Relaxed structures: SrCaF4

The Ca and Sr atoms of SrCaF4 were arranged in different patterns on the sites that they share. All patterns used one cell of 24 atoms with 8 of these sites, and the atoms and the lattice relaxed.

SrCaF4 (Imma), relaxed in PBEsol (VASP):
{"group": "Imma", "cell": {"a": 7.931, "b": 11.19, "c": 7.92}, "sites": [["Ca", "4a", 0, 0, 0], ["Ca", "4d", 0.25, 0.25, 0.75], ["F", "8h", 0, 0.1206, 0.2424], ["F", "8h", 0, 0.1291, 0.7546], ["F", "16j", 0.2439, 0.125, 0.9916], ["Sr", "4b", 0, 0, 0.5], ["Sr", "4c", 0.25, 0.25, 0.25]]}

SrCaF4 (Fd-3m), relaxed in PBEsol (VASP):
{"group": "Fd-3m", "origin": 2, "cell": {"a": 11.204}, "sites": [["Ca", "16c", 0, 0, 0], ["F", "8a", 0.125, 0.125, 0.125], ["F", "8b", 0.125, 0.125, 0.625], ["F", "48f", 0.1167, 0.375, 0.375], ["Sr", "16d", 0, 0, 0.5]]}
